Crystal record: La2YSbAs (Pmc21)

This crystal was derived from La2YSb2 (P4/mbm) by replacing 50% of the Sb by P in an ordered pattern, then replacing P by As.

How was it computed?
r2SCAN: meta-GGA DFT (VASP), gave the structure
PBEsol: plane-wave DFT (VASP), relaxed for itself
PET-MAD-S 1.6: machine-learned potential, relaxed for itself

Computing times, on virtual CPUs of a shared Intel Xeon server
Method | k-points | One run
r2SCAN (VASP) | 4×4×8 | 4.1 min on 16 CPUs
PBEsol (VASP) | 4×4×8 | 2.3 min on 6 CPUs
PET-MAD-S 1.6 | n/a | under 1 s on 1 CPU
One run is the wall time to compute the 10-atom cell from scratch, at fixed geometry with those k-points, plus any analysis of its bands, orbitals and charges, which differs between methods.

The density of states is a broadened average over interpolated bands, and can be 20% or more from the value at the Fermi level itself.

Where are the atoms?
The crystal is orthorhombic (Pmc21). Its primitive cell in JSON:
{"lattice_angstrom": [[8.2881, 0.0, 0.0], [0.0, 8.2676, 0.0], [0.0, 0.0, 4.3275]], "species": ["Y", "Y", "As", "As", "Sb", "Sb", "La", "La", "La", "La"], "fractional": [[0.0091, 0.0035, 0.5], [0.4909, 0.5035, 0.5], [0.3383, 0.8403, 0.5], [0.1617, 0.3403, 0.5], [0.6543, 0.1564, 0.5], [0.8457, 0.6564, 0.5], [0.161, 0.6509, 0.0], [0.8651, 0.349, 0.0], [0.339, 0.1509, 0.0], [0.6349, 0.849, 0.0]]}

What does the calculation predict?
Property | r2SCAN | PBEsol | PET-MAD-S 1.6
Formation energy (eV/atom) | −1.327 | −1.152 | −1.332
Volume per atom (Å³) | 29.65 | 28.24 | 29.55
Bulk modulus (GPa) | n/a | n/a | 59
Density of states at E_F (states/eV per atom) | 0.92 | 0.96 | n/a

It has no band gap in r2SCAN, and the states at the Fermi level are mainly La d and Y d. PBEsol in the program GPAW has no result, as it didn't converge within the allowed steps.

What is known of its stability?
At 0 K, PET-MAD-S 1.6 finds no imaginary vibration in a supercell of 20 atoms.